Crystal record: LaCrIr (P21)

The starting structure is that of LaIrSi (P213), with Si replaced by Cr.

VASP relaxed the atoms and the lattice in PBE, with PBE PAW potentials (Cr_pv, La, Ir), a 520 eV cutoff, Gaussian smearing of 0.1 eV and 4×4×2 k-points along the computed cell's own vectors. The spins are collinear and spin–orbit coupling is left out, so no moment has an orbital part. An atom's moment is the part within a sphere round it, so the atoms' moments needn't add up to the cell's. In a test, such moments on V to Ni lay typically 0.2 to 0.4 μB from measured ordered moments. In a test, a search of spin orders like the one below ended with antiparallel spins for three in four known antiferromagnets, and with parallel ones for seven in eight ferromagnets.

Computing times, on virtual CPUs of a shared Intel Xeon server
Method | k-points | Work | Runs | Total CPU time
PBE (VASP) | 4×4×2 | 1 cell of 24 atoms, relaxed | 13 | 23 h
A total includes any relaxation, mostly from another method's geometry, and further runs for band edges, spin states, other properties or references, whose cells and meshes can differ.

The relaxed crystal lies within 0.1 Å of the higher symmetry P213. In a test of crystals so near a higher symmetry, about one in twenty had stopped over 1 meV per atom short of its minimum. The PBE formation energy is against the pure elements, each relaxed by the same method, and has no fitted corrections. In a test on known compounds, such values lay typically 0.05 eV per atom from measured enthalpies, and over 0.18 in one case of ten. It doesn't show whether the crystal is stable against other compounds.

The crystal is monoclinic (P21). Its 24-atom cell in JSON:
{"lattice_angstrom": [[6.4916, 0.0, 0.0], [0.0, 6.5024, -0.0099], [0.0, -0.0197, 13.0533]], "species": ["Cr", "Cr", "Cr", "Cr", "Cr", "Cr", "Cr", "Cr", "La", "La", "La", "La", "La", "La", "La", "La", "Ir", "Ir", "Ir", "Ir", "Ir", "Ir", "Ir", "Ir"], "fractional": [[0.664, 0.839, 0.0814], [0.164, 0.661, 0.4186], [0.8371, 0.1632, 0.3311], [0.3371, 0.3368, 0.1689], [0.664, 0.839, 0.5814], [0.164, 0.661, 0.9186], [0.8371, 0.1632, 0.8311], [0.3371, 0.3368, 0.6689], [0.149, 0.8514, 0.1758], [0.8457, 0.3456, 0.0761], [0.649, 0.6486, 0.3242], [0.3457, 0.1544, 0.4239], [0.149, 0.8514, 0.6758], [0.8457, 0.3456, 0.5761], [0.649, 0.6486, 0.8242], [0.3457, 0.1544, 0.9239], [0.0742, 0.4239, 0.2854], [0.5742, 0.0761, 0.2146], [0.93, 0.9309, 0.4614], [0.43, 0.5691, 0.0386], [0.0742, 0.4239, 0.7854], [0.5742, 0.0761, 0.7146], [0.93, 0.9309, 0.9614], [0.43, 0.5691, 0.5386]]}

Spin moments in μB, in the same order of atoms:
PBE: 2.34 2.34 1.90 1.90 −2.34 −2.34 −1.90 −1.90 −0.04 −0.06 −0.04 −0.06 0.04 0.06 0.04 0.06 −0.17 −0.17 −0.05 −0.05 0.17 0.17 0.05 0.05

Net spin moment of the 24-atom cell: PBE gives 0.00 μB
Formation energy: PBE gives −0.162 eV/atom
Volume: PBE gives 22.96 Å³ per atom

In PBE the state given has antiparallel spins that cancel, and no gap or one of under 0.1 eV. Its spins started with sizes of 3 μB on Cr. The cell was doubled to hold this order. The crystal was first relaxed from a start with parallel spins, and two other patterns of signs were then tried at that geometry. The lower lay 6 meV per atom of Cr below the first state, so it was relaxed in its turn and is the one given. The first had parallel spins, with a net moment of 15.43 μB for this cell. So small a difference leaves the true order open. The relaxation kept the symmetry of the atoms and their starting spins. Any distortions of under 0.02 Å were then averaged out. The crystal started in the space group P213 and ended in P21. That change may belong to this one state at 0 K, and need not be seen in a sample.